Relaxed structures: CaAg2Te2

In CaAg2Te2, every Ca atom was replaced by Mg or Sr. Each began in the structure of CaAg2Te2, and the atoms and the lattice relaxed within its symmetry.

CaAg2Te2 (P-3m1), relaxed in vdW-DF3-opt2 (Quantum ESPRESSO):
{"group": "P-3m1", "cell": {"a": 4.563, "c": 7.512}, "sites": [["Ag", "2d", "1/3", "2/3", 0.39], ["Ca", "1a", 0, 0, 0], ["Te", "2d", "1/3", "2/3", 0.7696]]}

CaAg2Te2 (P-3m1), relaxed in LDA (Quantum ESPRESSO):
{"group": "P-3m1", "cell": {"a": 4.464, "c": 7.343}, "sites": [["Ag", "2d", "1/3", "2/3", 0.3882], ["Ca", "1a", 0, 0, 0], ["Te", "2d", "1/3", "2/3", 0.7674]]}

CaAg2Te2 (P-3m1), relaxed in r2SCANh (VASP):
{"group": "P-3m1", "cell": {"a": 4.588, "c": 7.573}, "sites": [["Ag", "2d", "1/3", "2/3", 0.39], ["Ca", "1a", 0, 0, 0], ["Te", "2d", "1/3", "2/3", 0.7663]]}

CaAg2Te2 (P-3m1), relaxed in AM05 (SIESTA):
{"group": "P-3m1", "cell": {"a": 4.579, "c": 7.423}, "sites": [["Ag", "2d", "1/3", "2/3", 0.3841], ["Ca", "1a", 0, 0, 0], ["Te", "2d", "1/3", "2/3", 0.7682]]}

MgAg2Te2 (P-3m1), relaxed in PBEsol (VASP):
{"group": "P-3m1", "cell": {"a": 4.361, "c": 7.378}, "sites": [["Ag", "2d", "1/3", "2/3", 0.4049], ["Mg", "1a", 0, 0, 0], ["Te", "2d", "1/3", "2/3", 0.7856]]}

MgAg2Te2 (P-3m1), relaxed in vdW-DF3-opt2 (Quantum ESPRESSO):
{"group": "P-3m1", "cell": {"a": 4.395, "c": 7.491}, "sites": [["Ag", "2d", "1/3", "2/3", 0.4072], ["Mg", "1a", 0, 0, 0], ["Te", "2d", "1/3", "2/3", 0.7889]]}

MgAg2Te2 (P-3m1), relaxed in LDA (Quantum ESPRESSO):
{"group": "P-3m1", "cell": {"a": 4.307, "c": 7.335}, "sites": [["Ag", "2d", "1/3", "2/3", 0.4066], ["Mg", "1a", 0, 0, 0], ["Te", "2d", "1/3", "2/3", 0.7866]]}

MgAg2Te2 (P-3m1), relaxed in r2SCANh (VASP):
{"group": "P-3m1", "cell": {"a": 4.407, "c": 7.467}, "sites": [["Ag", "2d", "1/3", "2/3", 0.4059], ["Mg", "1a", 0, 0, 0], ["Te", "2d", "1/3", "2/3", 0.7875]]}

MgAg2Te2 (P-3m1), relaxed in HSE06 (VASP):
{"group": "P-3m1", "cell": {"a": 4.429, "c": 7.431}, "sites": [["Ag", "2d", "1/3", "2/3", 0.4021], ["Mg", "1a", 0, 0, 0], ["Te", "2d", "1/3", "2/3", 0.7877]]}

MgAg2Te2 (P-3m1), relaxed in AM05 (SIESTA):
{"group": "P-3m1", "cell": {"a": 4.403, "c": 7.428}, "sites": [["Ag", "2d", "1/3", "2/3", 0.4024], ["Mg", "1a", 0, 0, 0], ["Te", "2d", "1/3", "2/3", 0.7868]]}

SrAg2Te2 (P-3m1), relaxed in PBEsol (VASP):
{"group": "P-3m1", "cell": {"a": 4.631, "c": 7.549}, "sites": [["Ag", "2d", "1/3", "2/3", 0.3712], ["Sr", "1a", 0, 0, 0], ["Te", "2d", "1/3", "2/3", 0.749]]}

SrAg2Te2 (P-3m1), relaxed in vdW-DF3-opt2 (Quantum ESPRESSO):
{"group": "P-3m1", "cell": {"a": 4.678, "c": 7.625}, "sites": [["Ag", "2d", "1/3", "2/3", 0.3752], ["Sr", "1a", 0, 0, 0], ["Te", "2d", "1/3", "2/3", 0.7537]]}

SrAg2Te2 (P-3m1), relaxed in LDA (Quantum ESPRESSO):
{"group": "P-3m1", "cell": {"a": 4.572, "c": 7.463}, "sites": [["Ag", "2d", "1/3", "2/3", 0.3738], ["Sr", "1a", 0, 0, 0], ["Te", "2d", "1/3", "2/3", 0.751]]}

SrAg2Te2 (P-3m1), relaxed in r2SCANh (VASP):
{"group": "P-3m1", "cell": {"a": 4.695, "c": 7.708}, "sites": [["Ag", "2d", "1/3", "2/3", 0.3776], ["Sr", "1a", 0, 0, 0], ["Te", "2d", "1/3", "2/3", 0.7516]]}

SrAg2Te2 (P-3m1), relaxed in AM05 (SIESTA):
{"group": "P-3m1", "cell": {"a": 4.684, "c": 7.559}, "sites": [["Ag", "2d", "1/3", "2/3", 0.3733], ["Sr", "1a", 0, 0, 0], ["Te", "2d", "1/3", "2/3", 0.7529]]}

SrAg2Te2 (P-3m1), held on the lattice of CaAg2Te2, relaxed in r2SCAN (VASP):
{"group": "P-3m1", "cell": {"a": 4.585, "c": 7.588}, "sites": [["Ag", "2d", "1/3", "2/3", 0.3791], ["Sr", "1a", 0, 0, 0], ["Te", "2d", "1/3", "2/3", 0.7536]]}

SrAg2Te2 (P-3m1), held on the lattice of CaAg2Te2, relaxed in PBEsol (VASP):
{"group": "P-3m1", "cell": {"a": 4.526, "c": 7.418}, "sites": [["Ag", "2d", "1/3", "2/3", 0.3747], ["Sr", "1a", 0, 0, 0], ["Te", "2d", "1/3", "2/3", 0.7527]]}

SrAg2Te2 (P-3m1), held on the lattice of CaAg2Te2, relaxed in vdW-DF3-opt2 (Quantum ESPRESSO):
{"group": "P-3m1", "cell": {"a": 4.563, "c": 7.511}, "sites": [["Ag", "2d", "1/3", "2/3", 0.3789], ["Sr", "1a", 0, 0, 0], ["Te", "2d", "1/3", "2/3", 0.7567]]}

SrAg2Te2 (P-3m1), held on the lattice of CaAg2Te2, relaxed in LDA (Quantum ESPRESSO):
{"group": "P-3m1", "cell": {"a": 4.463, "c": 7.343}, "sites": [["Ag", "2d", "1/3", "2/3", 0.3776], ["Sr", "1a", 0, 0, 0], ["Te", "2d", "1/3", "2/3", 0.755]]}

SrAg2Te2 (P-3m1), held on the lattice of CaAg2Te2, relaxed in r2SCANh (VASP):
{"group": "P-3m1", "cell": {"a": 4.588, "c": 7.572}, "sites": [["Ag", "2d", "1/3", "2/3", 0.3783], ["Sr", "1a", 0, 0, 0], ["Te", "2d", "1/3", "2/3", 0.7537]]}

SrAg2Te2 (P-3m1), held on the lattice of CaAg2Te2, relaxed in HSE06 (VASP):
{"group": "P-3m1", "cell": {"a": 4.614, "c": 7.539}, "sites": [["Ag", "2d", "1/3", "2/3", 0.3748], ["Sr", "1a", 0, 0, 0], ["Te", "2d", "1/3", "2/3", 0.7538]]}

SrAg2Te2 (P-3m1), held on the lattice of CaAg2Te2, relaxed in AM05 (SIESTA):
{"group": "P-3m1", "cell": {"a": 4.579, "c": 7.424}, "sites": [["Ag", "2d", "1/3", "2/3", 0.3748], ["Sr", "1a", 0, 0, 0], ["Te", "2d", "1/3", "2/3", 0.7557]]}
